Relaxed structures: RbH4VO2F4

One point defect at a time was put into RbH4VO2F4: H vacancy (site 1 of 2); F vacancy (site 1 of 2); F vacancy (site 2 of 2). The perfect cell has 24 atoms. Its lattice was held, and the atoms relaxed.

RbH4VO2F4 (C2/c), spin-polarized, relaxed in r2SCAN:
{"group": "C2/c", "cell": {"a": 11.959, "b": 6.283, "c": 9.123, "beta": 124.89}, "sites": [["F", "8f", 0.0908, 0.1613, 0.4845], ["F", "8f", 0.2389, 0.4736, 0.0787], ["H", "8f", 0.0484, 0.2822, 0.1524], ["H", "8f", 0.1773, 0.4066, 0.1851], ["O", "8f", 0.1293, 0.367, 0.2405], ["Rb", "4e", 0, 0.2207, 0.75], ["V", "4d", 0.25, 0.25, 0.5]]}

RbH4VO2F4 (C2/c), spin-polarized, relaxed in PBEsol:
{"group": "C2/c", "cell": {"a": 11.85, "b": 6.306, "c": 9.169, "beta": 125.01}, "sites": [["F", "8f", 0.0849, 0.1662, 0.9747], ["F", "8f", 0.2413, 0.4773, 0.5848], ["H", "8f", 0.0497, 0.2877, 0.6575], ["H", "8f", 0.1819, 0.414, 0.6895], ["O", "8f", 0.1331, 0.3743, 0.7465], ["Rb", "4e", 0, 0.2214, 0.25], ["V", "4c", 0.25, 0.25, 0]]}

RbH4VO2F4 (C2/c), spin-polarized, relaxed in r2SCAN+D3(BJ):
{"group": "C2/c", "cell": {"a": 11.929, "b": 6.206, "c": 9.033, "beta": 124.85}, "sites": [["F", "8f", 0.093, 0.1579, 0.4901], ["F", "8f", 0.2377, 0.4694, 0.0765], ["H", "8f", 0.0461, 0.2778, 0.1486], ["H", "8f", 0.1755, 0.4036, 0.182], ["O", "8f", 0.1269, 0.364, 0.2376], ["Rb", "4e", 0, 0.2221, 0.75], ["V", "4d", 0.25, 0.25, 0.5]]}

A neutral H vacancy (site 1 of 2) in RbH4VO2F4 (C2/c), 24-atom cell, spin-polarized, relaxed in r2SCAN:
23
Lattice="0 -6.2832 0 -5.9796 3.1416 0.039 -0.8105 3.1416 -7.4777" pbc="T T T"
F -2.035 -2.214 -7.444
F -4.315 2.925 -6.784
H -5.415 2.575 -6.008
Rb -1.917 1.77 -5.692
O -3.629 -0.803 -5.563
O -6.233 2.279 -5.46
H -4.46 -0.541 -5.101
H -3.107 -1.339 -4.926
F -5.727 -0.08 -4.222
F -2.117 -2.154 -3.922
V -6.359 1.678 -3.874
F -4.626 2.23 -3.365
F -1.051 0.164 -3.194
H -3.697 1.283 -2.515
H -2.347 0.467 -2.342
O -0.407 -2.165 -1.905
O -3.195 0.703 -1.895
Rb -4.932 -1.747 -1.577
H -1.261 -2.459 -1.508
H -5.843 1.418 -1.171
F -2.533 -3.041 -0.701
V -2.98 1.531 -0.006
F -4.852 1.993 -0.035

A neutral H vacancy (site 1 of 2) in RbH4VO2F4 (C2/c), 24-atom cell, spin-polarized, relaxed in PBEsol:
23
Lattice="0 -6.3058 0 -5.9247 3.1529 0.0744 -0.7589 3.1529 -7.501" pbc="T T T"
F -1.967 -2.184 -7.419
F -4.231 2.964 -6.808
H -5.339 2.665 -5.929
Rb -1.858 1.786 -5.662
O -3.583 -0.821 -5.624
O -6.17 2.424 -5.38
H -4.415 -0.524 -5.138
H -3.02 -1.35 -4.972
F -5.622 -0.036 -4.292
F -2.113 -2.128 -4.017
V -6.27 1.697 -3.818
F -4.515 2.222 -3.296
F -1.021 0.143 -3.077
H -3.659 1.304 -2.476
H -2.276 0.452 -2.303
O -0.398 -2.262 -1.938
O -3.142 0.705 -1.844
Rb -4.863 -1.754 -1.559
H -1.266 -2.55 -1.53
H -5.772 1.35 -1.158
F -2.519 -3.102 -0.717
F -4.826 1.967 -0.069
V -2.958 1.521 0.008

A neutral H vacancy (site 1 of 2) in RbH4VO2F4 (C2/c), 24-atom cell, spin-polarized, relaxed in r2SCAN+D3(BJ):
23
Lattice="0 -6.2063 0 -5.9643 3.1032 0.0219 -0.8293 3.1032 -7.4098" pbc="T T T"
F -4.328 2.868 -6.748
H -5.436 2.514 -5.996
Rb -1.945 1.733 -5.64
O -3.633 -0.808 -5.496
O -6.259 2.212 -5.458
H -4.472 -0.556 -5.04
H -3.115 -1.347 -4.858
F -5.736 -0.12 -4.176
V -6.359 1.646 -3.857
F -2.134 -2.146 -3.847
F -4.615 2.211 -3.4
F -1.05 0.187 -3.188
H -3.691 1.292 -2.53
H -2.339 0.48 -2.349
O -0.396 -2.114 -1.866
O -3.191 0.713 -1.907
Rb -4.913 -1.713 -1.602
H -1.253 -2.405 -1.469
H -5.817 1.432 -1.15
F -2.518 -2.97 -0.682
F -1.217 -5.303 0.005
V -2.967 1.516 -0.012
F -4.835 1.993 -0.023

A neutral F vacancy (site 1 of 2) in RbH4VO2F4 (C2/c), 24-atom cell, spin-polarized, relaxed in r2SCAN:
23
Lattice="0 -6.2832 0 -5.9796 3.1416 0.039 -0.8105 3.1416 -7.4777" pbc="T T T"
V -3.773 4.651 -7.421
F -1.924 -2.2 -7.313
F -4.291 2.833 -7.007
H -0.991 -1.372 -6.345
H -5.57 2.526 -6.204
Rb -1.982 1.681 -5.676
O -6.421 2.352 -5.723
O -3.817 -1.362 -5.293
H -4.58 -0.794 -4.976
H -3.983 -2.217 -4.85
F -5.795 -0.099 -4.327
V -6.169 1.752 -3.737
F -4.325 2.592 -3.715
F -0.994 0.351 -3.214
H -3.505 1.636 -2.589
H -2.217 0.727 -2.414
O -3.07 1.009 -1.97
O -0.319 -2.15 -1.798
Rb -4.836 -1.669 -1.675
H -1.146 -2.441 -1.346
H -5.752 1.455 -1.071
F -2.366 -2.982 -0.371
F -4.8 2.099 -0.034

A neutral F vacancy (site 1 of 2) in RbH4VO2F4 (C2/c), 24-atom cell, spin-polarized, relaxed in PBEsol:
23
Lattice="0 -6.3058 0 -5.9247 3.1529 0.0744 -0.7589 3.1529 -7.501" pbc="T T T"
V -3.69 4.68 -7.433
F -1.83 -2.179 -7.214
F -4.228 2.86 -6.959
H -0.948 -1.377 -6.306
H -5.439 2.568 -6.148
Rb -1.943 1.642 -5.758
O -6.297 2.369 -5.638
O -3.826 -1.318 -5.318
H -4.616 -0.765 -5.004
H -3.959 -2.182 -4.857
F -5.83 -0.071 -4.348
V -6.075 1.737 -3.707
F -4.286 2.624 -3.637
F -0.917 0.302 -3.181
H -3.429 1.646 -2.563
H -2.129 0.7 -2.404
O -0.289 -2.198 -1.865
O -2.989 0.997 -1.946
Rb -4.747 -1.683 -1.592
H -1.133 -2.501 -1.4
H -5.654 1.441 -1.091
F -2.306 -2.989 -0.444
F -4.782 2.106 -0.103

A neutral F vacancy (site 1 of 2) in RbH4VO2F4 (C2/c), 24-atom cell, spin-polarized, relaxed in r2SCAN+D3(BJ):
23
Lattice="0 -6.2063 0 -5.9643 3.1032 0.0219 -0.8293 3.1032 -7.4098" pbc="T T T"
V -3.785 4.595 -7.362
F -1.939 -2.184 -7.289
F -4.297 2.781 -6.946
H -1.017 -1.372 -6.309
H -5.58 2.485 -6.173
O -6.437 2.315 -5.701
Rb -2.003 1.66 -5.613
O -3.79 -1.342 -5.239
H -4.563 -0.781 -4.929
H -3.964 -2.201 -4.804
F -5.786 -0.121 -4.293
V -6.171 1.728 -3.719
F -4.32 2.56 -3.717
F -1.002 0.369 -3.185
H -3.521 1.615 -2.591
H -2.225 0.719 -2.407
O -3.088 0.989 -1.971
O -0.316 -2.116 -1.763
Rb -4.816 -1.638 -1.689
H -1.148 -2.404 -1.316
H -5.739 1.456 -1.053
F -2.368 -2.925 -0.384
F -4.79 2.087 -0.011

A neutral F vacancy (site 2 of 2) in RbH4VO2F4 (C2/c), 24-atom cell, spin-polarized, relaxed in r2SCAN:
23
Lattice="0 -6.2832 0 -5.9796 3.1416 0.039 -0.8105 3.1416 -7.4777" pbc="T T T"
F -1.852 -2.074 -7.426
F -5.672 4.391 -7.151
H -0.881 -1.428 -6.453
H -5.954 2.99 -6.142
O -6.217 2.127 -5.771
O -3.629 -0.761 -5.494
Rb -2.125 1.803 -5.509
H -4.49 -0.543 -5.053
H -3.092 -1.297 -4.855
F -5.781 -0.199 -4.243
F -2.192 -2.144 -3.933
V -6.337 1.587 -3.745
F -4.503 2.159 -3.529
F -0.997 0.216 -3.332
H -3.615 1.312 -2.55
H -2.244 0.551 -2.344
Rb -4.83 -1.725 -1.974
O -3.088 0.791 -1.89
O -0.419 -2.212 -1.805
H -1.304 -2.402 -1.393
H -5.798 1.168 -1.026
F -2.577 -2.725 -0.551
V -2.937 -4.582 0.004

A neutral F vacancy (site 2 of 2) in RbH4VO2F4 (C2/c), 24-atom cell, spin-polarized, relaxed in PBEsol:
23
Lattice="0 -6.3058 0 -5.9247 3.1529 0.0744 -0.7589 3.1529 -7.501" pbc="T T T"
F -1.836 -2.077 -7.372
F -5.532 4.33 -7.172
H -0.897 -1.394 -6.43
H -5.857 3.035 -6.127
O -6.196 2.211 -5.696
O -3.597 -0.726 -5.548
Rb -2.099 1.8 -5.423
H -4.475 -0.503 -5.091
H -3.044 -1.279 -4.9
F -5.713 -0.183 -4.299
F -2.209 -2.099 -3.968
V -6.269 1.601 -3.707
F -4.405 2.136 -3.477
F -0.966 0.219 -3.22
H -3.57 1.34 -2.518
H -2.16 0.563 -2.304
Rb -4.668 -1.701 -2.094
O -0.377 -2.317 -1.848
O -3.026 0.813 -1.84
H -1.27 -2.498 -1.409
H -5.693 1.092 -1.029
F -2.504 -2.785 -0.555
V -2.919 -4.588 0.014

A neutral F vacancy (site 2 of 2) in RbH4VO2F4 (C2/c), 24-atom cell, spin-polarized, relaxed in r2SCAN+D3(BJ):
23
Lattice="0 -6.2063 0 -5.9643 3.1032 0.0219 -0.8293 3.1032 -7.4098" pbc="T T T"
F -1.857 -2.065 -7.385
F -5.695 4.376 -7.086
H -0.888 -1.426 -6.421
H -5.965 2.965 -6.112
O -6.202 2.087 -5.758
Rb -2.163 1.789 -5.486
O -3.632 -0.769 -5.434
H -4.499 -0.558 -5.003
H -3.098 -1.3 -4.79
F -5.791 -0.221 -4.216
F -2.198 -2.126 -3.863
V -6.328 1.565 -3.732
F -4.496 2.137 -3.538
F -0.998 0.231 -3.321
H -3.615 1.295 -2.555
H -2.242 0.539 -2.348
Rb -4.821 -1.713 -1.945
O -3.091 0.772 -1.896
O -0.414 -2.172 -1.777
H -1.303 -2.355 -1.367
H -5.781 1.178 -1.015
F -2.566 -2.66 -0.529
V -2.928 -4.531 -0.005
